Relaxed structures: Cs2NaWF6

In Cs2NaWF6, every Na atom was replaced by Li, K or Rb. Each began in the structure of Cs2NaWF6, and the atoms and the lattice relaxed within its symmetry.

Cs2NaWF6 (Fm-3m), relaxed in r2SCAN-L (VASP):
{"group": "Fm-3m", "cell": {"a": 8.8}, "sites": [["Cs", "8c", 0.25, 0.25, 0.25], ["F", "24e", 0, 0, 0.2634], ["Na", "4a", 0, 0, 0], ["W", "4b", 0, 0, 0.5]]}

Cs2NaWF6 (Fm-3m), relaxed in r2SCAN+D3(BJ)+SOC (our DFT code):
{"group": "Fm-3m", "cell": {"a": 8.777}, "sites": [["Cs", "8c", 0.25, 0.25, 0.25], ["F", "24e", 0, 0, 0.2644], ["Na", "4a", 0, 0, 0], ["W", "4b", 0, 0, 0.5]]}

Cs2LiWF6 (Fm-3m), unstable to distortion according to a learned potential, relaxed in PBEsol (our DFT code):
{"group": "Fm-3m", "cell": {"a": 8.563}, "sites": [["Cs", "8c", 0.25, 0.25, 0.25], ["F", "24e", 0, 0, 0.2586], ["Li", "4a", 0, 0, 0], ["W", "4b", 0, 0, 0.5]]}

Cs2LiWF6 (Fm-3m), unstable to distortion according to a learned potential, relaxed in r2SCAN+D3(BJ)+SOC (our DFT code):
{"group": "Fm-3m", "cell": {"a": 8.581}, "sites": [["Cs", "8c", 0.25, 0.25, 0.25], ["F", "24e", 0, 0, 0.2578], ["Li", "4a", 0, 0, 0], ["W", "4b", 0, 0, 0.5]]}

Cs2KWF6 (Fm-3m), relaxed in PBEsol (our DFT code):
{"group": "Fm-3m", "cell": {"a": 9.136}, "sites": [["Cs", "8c", 0.25, 0.25, 0.25], ["F", "24e", 0, 0, 0.2758], ["K", "4a", 0, 0, 0], ["W", "4b", 0, 0, 0.5]]}

Cs2KWF6 (Fm-3m), relaxed in r2SCAN+D3(BJ)+SOC (our DFT code):
{"group": "Fm-3m", "cell": {"a": 9.149}, "sites": [["Cs", "8c", 0.25, 0.25, 0.25], ["F", "24e", 0, 0, 0.2753], ["K", "4a", 0, 0, 0], ["W", "4b", 0, 0, 0.5]]}

Cs2RbWF6 (Fm-3m), relaxed in PBEsol (our DFT code):
{"group": "Fm-3m", "cell": {"a": 9.332}, "sites": [["Cs", "8c", 0.25, 0.25, 0.25], ["F", "24e", 0, 0, 0.2809], ["Rb", "4a", 0, 0, 0], ["W", "4b", 0, 0, 0.5]]}

Cs2RbWF6 (Fm-3m), relaxed in r2SCAN-L (VASP):
{"group": "Fm-3m", "cell": {"a": 9.381}, "sites": [["Cs", "8c", 0.25, 0.25, 0.25], ["F", "24e", 0, 0, 0.2797], ["Rb", "4a", 0, 0, 0], ["W", "4b", 0, 0, 0.5]]}

Cs2RbWF6 (Fm-3m), relaxed in r2SCAN+D3(BJ)+SOC (our DFT code):
{"group": "Fm-3m", "cell": {"a": 9.354}, "sites": [["Cs", "8c", 0.25, 0.25, 0.25], ["F", "24e", 0, 0, 0.2806], ["Rb", "4a", 0, 0, 0], ["W", "4b", 0, 0, 0.5]]}
